Computed properties of PtGeAs (F-43m)

This crystal was modelled from NiSiAs (F-43m; itself made from NiSi2 by substitution) by replacing Si by Ge, then replacing Ni by Pt.

We optimised the atoms and lattice with plane-wave LDA in our DFT code, keeping the symmetry. For comparison we relaxed it with the machine-learned potential MACE-MPA-0, r2SCAN (our DFT code) and PBE (VASP).

Computing times, on virtual CPUs of a shared Intel Xeon (Granite Rapids) server
Method | k-points | One run
LDA (our DFT code) | 12×12×12 | 30 s on 1 CPU
PBE (VASP) | 12×12×12 | not given
r2SCAN (our DFT code) | 12×12×12 | 17 s on 1 CPU
MACE-MPA-0 | n/a | under 1 s on 1 CPU
One run is the wall time to compute the 3-atom cell from scratch, at fixed geometry with those k-points, plus any analysis of its bands, orbitals and charges, which differs between methods.

The density of states is a broadened average over interpolated bands, and can be 20% or more from the value at the Fermi level itself. The Fermi velocity is from interpolated bands, which at times puts it 10 to 20% too low.

The crystal is cubic (F-43m). Its primitive cell in fractional coordinates:
a, b, c = 4.242, 4.242, 4.242 Å; α, β, γ = 60°, 60°, 60°
Ge 0.25 0.25 0.25
Pt 0 0 0
As 0.75 0.75 0.75

At 0 K, LDA finds no imaginary vibration at the zone centre.

Property | LDA | MACE-MPA-0 | r2SCAN | PBE
Formation energy (eV/atom) | −0.280 | −0.280 | −0.209 | n/a
Volume per atom (Å³) | 17.99 | 19.02 | 18.63 | 19.11
Bulk modulus (GPa) | 144 | 120 | n/a | n/a
Density of states at E_F (states/eV per atom) | 0.45 | n/a | 0.44 | 0.48
Shear modulus (GPa) | 27 | 29 | n/a | n/a
Debye temperature from elasticity (K) | 207 | 214 | n/a | n/a
Highest phonon at Γ (cm⁻¹) | 167 | 158 | 159 | 153
Mean Fermi velocity (10⁵ m/s) | 7.8 | n/a | 8.0 | 7.6

It has no band gap in LDA.